Relaxed structures: SnSi5Ge6

In SnSi5Ge6, one Sn atom in 4 was replaced by In, Sb or Bi. All runs used one cell of 48 atoms, in which the atoms and the lattice relaxed.

SnSi5Ge6 (P3m1), relaxed in r2SCAN:
{"group": "P3m1", "cell": {"a": 3.976, "c": 19.74}, "sites": [["Ge", "1b", "1/3", "2/3", 0.0178], ["Ge", "1b", "1/3", "2/3", 0.4878], ["Ge", "1c", "2/3", "1/3", 0.2989], ["Ge", "1c", "2/3", "1/3", 0.5302], ["Ge", "1c", "2/3", "1/3", 0.6554], ["Ge", "1c", "2/3", "1/3", 0.975], ["Si", "1b", "1/3", "2/3", 0.1403], ["Si", "1b", "1/3", "2/3", 0.695], ["Si", "1b", "1/3", "2/3", 0.8153], ["Si", "1c", "2/3", "1/3", 0.1775], ["Si", "1c", "2/3", "1/3", 0.8527], ["Sn", "1b", "1/3", "2/3", 0.3542]]}

SnSi5Ge6 (P3m1), relaxed in PBEsol:
{"group": "P3m1", "cell": {"a": 3.967, "c": 19.718}, "sites": [["Ge", "1a", 0, 0, 0.0253], ["Ge", "1a", 0, 0, 0.3441], ["Ge", "1a", 0, 0, 0.4693], ["Ge", "1a", 0, 0, 0.7018], ["Ge", "1c", "2/3", "1/3", 0.5119], ["Ge", "1c", "2/3", "1/3", 0.9825], ["Si", "1a", 0, 0, 0.1476], ["Si", "1a", 0, 0, 0.8232], ["Si", "1c", "2/3", "1/3", 0.1845], ["Si", "1c", "2/3", "1/3", 0.3046], ["Si", "1c", "2/3", "1/3", 0.86], ["Sn", "1c", "2/3", "1/3", 0.6454]]}

In substituting for Sn in SnSi5Ge6 (P3m1), 1 in 4, spin-polarized, relaxed in r2SCAN:
{"group": "P3m1", "cell": {"a": 7.919, "c": 19.834}, "sites": [["Ge", "1a", 0, 0, 0.5107], ["Ge", "1a", 0, 0, 0.982], ["Ge", "1c", "2/3", "1/3", 0.0254], ["Ge", "1c", "2/3", "1/3", 0.3456], ["Ge", "1c", "2/3", "1/3", 0.4708], ["Ge", "1c", "2/3", "1/3", 0.7004], ["Ge", "3d", 0.0014, 0.5007, 0.5125], ["Ge", "3d", 0.1629, 0.3257, 0.7026], ["Ge", "3d", 0.1664, 0.3328, 0.4689], ["Ge", "3d", 0.1667, 0.3334, 0.0253], ["Ge", "3d", 0.1672, 0.3344, 0.3446], ["Ge", "3d", 0.5002, 0.0004, 0.982], ["In", "1a", 0, 0, 0.6404], ["Si", "1a", 0, 0, 0.1851], ["Si", "1a", 0, 0, 0.305], ["Si", "1a", 0, 0, 0.8602], ["Si", "1c", "2/3", "1/3", 0.1469], ["Si", "1c", "2/3", "1/3", 0.8218], ["Si", "3d", 0.1667, 0.3333, 0.1471], ["Si", "3d", 0.1671, 0.3343, 0.8228], ["Si", "3d", 0.5002, 0.0003, 0.1849], ["Si", "3d", 0.5002, 0.0004, 0.8602], ["Si", "3d", 0.5002, 0.0005, 0.3046], ["Sn", "3d", 0.0046, 0.5023, 0.6463]]}

In substituting for Sn in SnSi5Ge6 (P3m1), 1 in 4, spin-polarized, relaxed in PBEsol:
{"group": "P3m1", "cell": {"a": 7.914, "c": 19.777}, "sites": [["Ge", "1a", 0, 0, 0.5097], ["Ge", "1a", 0, 0, 0.9828], ["Ge", "1c", "2/3", "1/3", 0.0256], ["Ge", "1c", "2/3", "1/3", 0.345], ["Ge", "1c", "2/3", "1/3", 0.4703], ["Ge", "1c", "2/3", "1/3", 0.7007], ["Ge", "3d", 0.0014, 0.5007, 0.5122], ["Ge", "3d", 0.1621, 0.3242, 0.7034], ["Ge", "3d", 0.1667, 0.3333, 0.4682], ["Ge", "3d", 0.1667, 0.3335, 0.0256], ["Ge", "3d", 0.1673, 0.3346, 0.3436], ["Ge", "3d", 0.5002, 0.0004, 0.9826], ["In", "1a", 0, 0, 0.6392], ["Si", "1a", 0, 0, 0.1847], ["Si", "1a", 0, 0, 0.3047], ["Si", "1a", 0, 0, 0.8609], ["Si", "1c", "2/3", "1/3", 0.1472], ["Si", "1c", "2/3", "1/3", 0.8225], ["Si", "3d", 0.1667, 0.3334, 0.1475], ["Si", "3d", 0.1671, 0.3342, 0.824], ["Si", "3d", 0.5002, 0.0004, 0.1844], ["Si", "3d", 0.5003, 0.0007, 0.3041], ["Si", "3d", 0.5004, 0.0008, 0.8607], ["Sn", "3d", 0.0053, 0.5026, 0.646]]}

Bi substituting for Sn in SnSi5Ge6 (P3m1), 1 in 4, relaxed in r2SCAN:
{"group": "P3m1", "cell": {"a": 7.963, "c": 19.817}, "sites": [["Bi", "1a", 0, 0, 0.6464], ["Ge", "1a", 0, 0, 0.5056], ["Ge", "1a", 0, 0, 0.9825], ["Ge", "1c", "2/3", "1/3", 0.0256], ["Ge", "1c", "2/3", "1/3", 0.3435], ["Ge", "1c", "2/3", "1/3", 0.4685], ["Ge", "1c", "2/3", "1/3", 0.7023], ["Ge", "3d", 0.1666, 0.3333, 0.0252], ["Ge", "3d", 0.1672, 0.3344, 0.3433], ["Ge", "3d", 0.1684, 0.3368, 0.4681], ["Ge", "3d", 0.1738, 0.3475, 0.7038], ["Ge", "3d", 0.5002, 0.0004, 0.9829], ["Ge", "3d", 0.5003, 0.0007, 0.5114], ["Si", "1a", 0, 0, 0.1848], ["Si", "1a", 0, 0, 0.3048], ["Si", "1a", 0, 0, 0.8601], ["Si", "1c", "2/3", "1/3", 0.1476], ["Si", "1c", "2/3", "1/3", 0.8237], ["Si", "3d", 0.1666, 0.3332, 0.1474], ["Si", "3d", 0.1672, 0.3344, 0.8246], ["Si", "3d", 0.5, 0, 0.1844], ["Si", "3d", 0.5001, 0.0003, 0.3041], ["Si", "3d", 0.5003, 0.0007, 0.8609], ["Sn", "3d", 0.5018, 0.0036, 0.6453]]}

Bi substituting for Sn in SnSi5Ge6 (P3m1), 1 in 4, relaxed in PBEsol:
{"group": "P3m1", "cell": {"a": 7.944, "c": 19.796}, "sites": [["Bi", "1a", 0, 0, 0.6466], ["Ge", "1a", 0, 0, 0.5056], ["Ge", "1a", 0, 0, 0.9822], ["Ge", "1c", "2/3", "1/3", 0.0259], ["Ge", "1c", "2/3", "1/3", 0.3425], ["Ge", "1c", "2/3", "1/3", 0.4675], ["Ge", "1c", "2/3", "1/3", 0.7043], ["Ge", "3d", 0.1664, 0.3329, 0.0256], ["Ge", "3d", 0.1672, 0.3344, 0.3425], ["Ge", "3d", 0.1682, 0.3364, 0.4673], ["Ge", "3d", 0.1745, 0.349, 0.7049], ["Ge", "3d", 0.5001, 0.0003, 0.9832], ["Ge", "3d", 0.5003, 0.0007, 0.5105], ["Si", "1a", 0, 0, 0.1849], ["Si", "1a", 0, 0, 0.3045], ["Si", "1a", 0, 0, 0.86], ["Si", "1c", "2/3", "1/3", 0.148], ["Si", "1c", "2/3", "1/3", 0.8255], ["Si", "3d", 0, 0.5, 0.1843], ["Si", "3d", 0.1665, 0.333, 0.1478], ["Si", "3d", 0.1674, 0.3347, 0.8255], ["Si", "3d", 0.5001, 0.0003, 0.3036], ["Si", "3d", 0.5002, 0.0005, 0.8614], ["Sn", "3d", 0.5024, 0.0047, 0.6443]]}
